Relaxed structures: In6NPAs4

One point defect at a time was put into In6NPAs4: As vacancy (site 2 of 4); In vacancy (site 1 of 6); Cu interstitial. The perfect cell has 24 atoms. Its lattice was held, and the atoms relaxed.

In6NPAs4 (Pm), relaxed in r2SCAN+D4:
{"group": "Pm", "cell": {"a": 5.797, "b": 4.14, "c": 12.605, "beta": 90.08}, "sites": [["As", "1a", 0.0059, 0, 0.6849], ["As", "1a", 0.9952, 0, 0.3306], ["As", "1b", 0.5007, 0.5, 0.5132], ["As", "1b", 0.501, 0.5, 0.1514], ["In", "1a", 0.2299, 0, 0.1548], ["In", "1a", 0.2303, 0, 0.5059], ["In", "1a", 0.3198, 0, 0.8379], ["In", "1b", 0.7277, 0.5, 0.3325], ["In", "1b", 0.73, 0.5, 0.6963], ["In", "1b", 0.7457, 0.5, 0.9729], ["N", "1b", 0.5085, 0.5, 0.8371], ["P", "1a", 0.0052, 0, 0.9825]]}

A neutral As vacancy (site 2 of 4) in In6NPAs4 (Pm), 24-atom cell, relaxed in r2SCAN:
23
Lattice="-5.8173 -4.1581 -0.0005 5.8173 -4.1581 0.0005 0.0012 4.1581 12.6333" pbc="T T T"
In -1.243 -4.191 1.968
In 4.574 -4.125 1.968
As -2.802 -2.079 2.015
As 2.938 -2.079 1.962
As 0.189 -4.34 4.197
In 1.467 -2.079 4.2
As 0.189 0.182 4.197
In -3.682 -2.079 4.595
In -1.539 -4.037 6.149
In -1.539 -0.121 6.149
As 2.855 -2.079 6.467
As -0.171 -4.07 8.483
As -0.171 -0.088 8.483
In 1.554 -2.079 8.81
In 1.223 2.079 9.042
N -3.034 -2.079 10.54
N 2.854 -2.079 10.575
In -1.889 -0.005 10.551
In 3.928 0.005 10.552
P -0.005 -4.139 12.371
In 1.553 -2.079 12.356
P -0.005 -0.019 12.371
In 1.499 2.079 12.379

A neutral As vacancy (site 2 of 4) in In6NPAs4 (Pm), 24-atom cell, relaxed in PBEsol:
23
Lattice="-5.7917 -4.1398 -0.0012 5.7917 -4.1398 0.0012 0.0027 4.1398 12.5912" pbc="T T T"
In -1.239 -4.171 1.953
In 4.553 -4.108 1.954
As -2.801 -2.07 2.027
As 2.92 -2.07 1.952
As 0.201 -4.345 4.173
In 1.446 -2.07 4.184
As 0.201 0.206 4.173
In -3.624 -2.07 4.624
In -1.515 -4.023 6.122
In -1.515 -0.117 6.122
As 2.836 -2.07 6.447
As -0.176 -4.043 8.455
As -0.176 -0.097 8.455
In 1.552 -2.07 8.792
In 1.207 2.07 9.007
N -3.021 -2.07 10.495
N 2.847 -2.07 10.549
In -1.892 -0.007 10.518
In 3.9 0.007 10.519
P -0.006 -4.121 12.322
In 1.544 -2.07 12.322
P -0.006 -0.019 12.322
In 1.488 2.07 12.327

A neutral As vacancy (site 2 of 4) in In6NPAs4 (Pm), 24-atom cell, relaxed in r2SCAN+D4:
23
Lattice="-5.797 -4.14 -0.0038 5.797 -4.14 0.0038 0.0083 4.14 12.6046" pbc="T T T"
In -1.232 -4.174 1.965
In 4.565 -4.106 1.969
As -2.791 -2.07 2.018
As 2.926 -2.07 1.957
As 0.186 -4.324 4.194
In 1.464 -2.07 4.194
As 0.186 0.184 4.194
In -3.666 -2.07 4.595
In -1.547 -4.004 6.134
In -1.547 -0.136 6.134
As 2.846 -2.07 6.459
As -0.167 -4.053 8.456
As -0.167 -0.087 8.456
In 1.552 -2.07 8.795
In 1.236 2.07 9.004
N -3.011 -2.07 10.507
In -1.872 -0.004 10.523
In 3.925 0.004 10.526
N 2.855 -2.07 10.556
P 0.003 -4.12 12.34
In 1.56 -2.07 12.337
P 0.003 -0.02 12.34
In 1.503 2.07 12.346

A neutral In vacancy (site 1 of 6) in In6NPAs4 (Pm), 24-atom cell, spin-polarized, relaxed in r2SCAN:
23
Lattice="-5.8173 -4.1581 -0.0005 5.8173 -4.1581 0.0005 0.0012 4.1581 12.6333" pbc="T T T"
In -1.354 -4.158 1.582
In 4.616 -4.158 1.881
As 2.977 -2.11 1.92
As -2.841 -2.048 1.919
As 0.033 -4.158 3.945
In -4.224 -2.077 4.195
In 1.593 -2.081 4.195
As 0.005 0 4.249
In -1.74 0 6.239
In -1.201 -4.158 6.287
As -2.984 -2.228 6.567
As 2.834 -1.93 6.567
As 0.085 -4.158 8.58
In 1.444 -1.89 8.965
In 1.444 1.89 8.965
As -0.505 0 9.726
N -2.951 -2.37 10.53
N 2.866 -1.788 10.53
In 4.052 0 10.517
P 0.105 0 12.05
In 1.656 -2.062 12.259
In 1.656 2.062 12.259
P -5.686 0 12.352

A neutral In vacancy (site 1 of 6) in In6NPAs4 (Pm), 24-atom cell, spin-polarized, relaxed in PBEsol:
23
Lattice="-5.7917 -4.1398 -0.0012 5.7917 -4.1398 0.0012 0.0027 4.1398 12.5912" pbc="T T T"
In -1.336 -4.14 1.573
In 4.618 -4.14 1.863
As 2.968 -2.105 1.913
As -2.824 -2.035 1.912
As 0.032 -4.14 3.925
In -4.193 -2.064 4.188
In 1.598 -2.076 4.189
As 0.007 0 4.234
In -1.727 0 6.238
In -1.189 -4.14 6.261
As -2.98 -2.228 6.56
As 2.812 -1.911 6.562
As 0.085 -4.14 8.553
In 1.414 -1.858 8.944
In 1.414 1.858 8.944
As -0.58 0 9.738
N -2.914 -2.325 10.472
N 2.878 -1.815 10.473
In 4.017 0 10.469
P 0.118 0 12.019
In 1.667 -2.061 12.205
In 1.667 2.061 12.205
P 0.134 -4.14 12.286

A neutral In vacancy (site 1 of 6) in In6NPAs4 (Pm), 24-atom cell, spin-polarized, relaxed in r2SCAN+D4:
23
Lattice="-5.797 -4.14 -0.0038 5.797 -4.14 0.0038 0.0083 4.14 12.6046" pbc="T T T"
In -1.349 -4.14 1.571
In 4.607 -4.14 1.887
As 2.963 -2.103 1.916
As -2.834 -2.037 1.913
As 0.031 -4.14 3.93
In -4.204 -2.067 4.186
In 1.593 -2.073 4.19
As 0.004 0 4.252
In -1.188 -4.14 6.271
In -1.724 0 6.254
As -2.972 -2.222 6.553
As 2.825 -1.918 6.557
As 0.095 -4.14 8.558
In 1.443 -1.876 8.944
In 1.443 1.876 8.944
As -0.514 0 9.694
N -2.927 -2.351 10.499
N 2.87 -1.789 10.502
In 4.048 0 10.492
P 0.103 0 12.012
In 1.659 -2.054 12.228
In 1.659 2.054 12.228
P -5.66 0 12.322

A neutral Cu interstitial in In6NPAs4 (Pm), 24-atom cell, relaxed in r2SCAN:
25
Lattice="-5.8173 -4.1581 -0.0005 5.8173 -4.1581 0.0005 0.0012 4.1581 12.6333" pbc="T T T"
In -1.237 -4.147 1.984
As -2.792 -2.057 1.972
As 2.888 -1.973 2.01
In 4.464 -4.055 2.053
As 0.169 -4.237 4.168
As 0.06 0.016 4.25
In -4.097 -2.152 4.272
In 1.589 -2.077 4.298
In -1.211 -4.327 6.35
As -2.697 -2.207 6.526
In -1.289 -0.017 6.47
As 2.907 -2.142 6.568
As 0.263 -4.619 8.501
As 0.038 -0.115 8.727
In 1.43 -2.329 8.812
In -3.829 -2.462 8.935
In 3.993 -0.603 10.043
N 2.795 -2.304 10.558
In -1.777 0.075 10.644
N -2.993 -1.704 10.81
Cu -1.68 -2.796 11.582
In 1.596 -2.018 12.373
In 1.395 2.252 12.425
P -0.074 -3.971 12.491
P 0.079 0.073 12.45

A neutral Cu interstitial in In6NPAs4 (Pm), 24-atom cell, relaxed in PBEsol:
25
Lattice="-5.7917 -4.1398 -0.0012 5.7917 -4.1398 0.0012 0.0027 4.1398 12.5912" pbc="T T T"
In -1.232 -4.144 1.966
In 4.435 -4.049 2.035
As -2.785 -2.065 1.977
As 2.863 -1.973 1.983
As 0.16 -4.223 4.148
As 0.056 0.015 4.223
In -4.078 -2.144 4.268
In 1.58 -2.073 4.275
In -1.22 -4.294 6.321
In -1.276 0.011 6.442
As -2.681 -2.172 6.512
As 2.883 -2.116 6.547
As 0.25 -4.556 8.464
As 0.045 -0.091 8.695
In 1.444 -2.287 8.795
In -3.837 -2.412 8.881
In 4.055 -0.626 10.108
N 2.794 -2.292 10.538
In -1.773 0.06 10.595
N -2.977 -1.725 10.75
Cu -1.663 -2.755 11.58
In 1.593 -2.028 12.34
P -0.07 -3.978 12.443
P 0.064 0.038 12.394
In 1.383 2.202 12.363

A neutral Cu interstitial in In6NPAs4 (Pm), 24-atom cell, relaxed in r2SCAN+D4:
25
Lattice="-5.797 -4.14 -0.0038 5.797 -4.14 0.0038 0.0083 4.14 12.6046" pbc="T T T"
In -1.23 -4.13 1.977
In 4.451 -4.035 2.05
As -2.781 -2.049 1.965
As 2.873 -1.963 2.007
As 0.171 -4.223 4.155
As 0.058 0.015 4.239
In -4.074 -2.147 4.26
In 1.587 -2.069 4.293
In -1.197 -4.307 6.335
As -2.683 -2.195 6.51
In -1.283 -0.008 6.455
As 2.894 -2.125 6.561
As 0.273 -4.613 8.479
As 0.038 -0.116 8.706
In 1.422 -2.325 8.798
In -3.799 -2.468 8.915
In 3.984 -0.591 10.015
N 2.789 -2.287 10.535
In -1.766 0.081 10.616
N -2.979 -1.692 10.785
Cu -1.664 -2.777 11.561
In 1.599 -2.009 12.348
P 0.084 0.07 12.418
In 1.395 2.24 12.399
P -0.066 -3.957 12.46
